Crystal record: Ta3NbC4 (P-6m2)

Ta3NbC4 was derived from Ta3NbN4 (P3m1; itself made from TaN by substitution) by replacing N by C.

Method
r2SCAN: meta-GGA DFT (VASP), gave the structure
PBE: plane-wave DFT (VASP), relaxed for itself
MACE-MPA-0: machine-learned potential, relaxed for itself

Computing times, on virtual CPUs of a shared server
Method | k-points | One run
r2SCAN (VASP) | 13×13×3 | 4.6 min on 1 CPU
PBE (VASP) | 13×13×3 | 2.1 min on 1 CPU
LAK (VASP) | 13×13×3 | 4.9 min on 1 CPU
MACE-MPA-0 | n/a | under 1 s on 1 CPU
One run is the wall time to compute the 8-atom cell from scratch, at fixed geometry with those k-points, plus any analysis of its bands, orbitals and charges, which differs between methods.

The cell's proportions changed by 63% as it relaxed. The density of states is a broadened average over interpolated bands, and can be 20% or more from the value at the Fermi level itself. The formation energy's elemental references include diamond-cubic C.

Properties
Formation energy (eV/atom): r2SCAN gives −0.584, PBE gives −0.477, MACE-MPA-0 gives −0.460
Volume per atom (Å³): r2SCAN gives 13.12, PBE gives 13.22, MACE-MPA-0 gives 13.11
Bulk modulus (GPa): MACE-MPA-0 gives 298
Density of states at E_F (states/eV per atom): r2SCAN gives 0.45, PBE gives 0.45

It has no band gap in r2SCAN, and the states at the Fermi level are mainly Ta d and Nb d. With 17×17×4 k-points in place of 13×13×3, r2SCAN gives a density of states at E_F of 0.40 states/eV per atom.

Stability
At 0 K, MACE-MPA-0 finds no imaginary vibration in a supercell of 32 atoms.

Structure
data_Ta3NbC4
_symmetry_space_group_name_H-M 'P-6m2'
_symmetry_Int_Tables_number 187
_cell_length_a 3.712
_cell_length_b 3.712
_cell_length_c 8.795
_cell_angle_alpha 90
_cell_angle_beta 90
_cell_angle_gamma 120
loop_
_atom_site_label
_atom_site_fract_x
_atom_site_fract_y
_atom_site_fract_z
C1 0.6667 0.3333 0.2488
C2 0 0 0.5
C3 0 0 0
Nb1 0.6667 0.3333 0.5
Ta1 0.6667 0.3333 0
Ta2 0 0 0.2508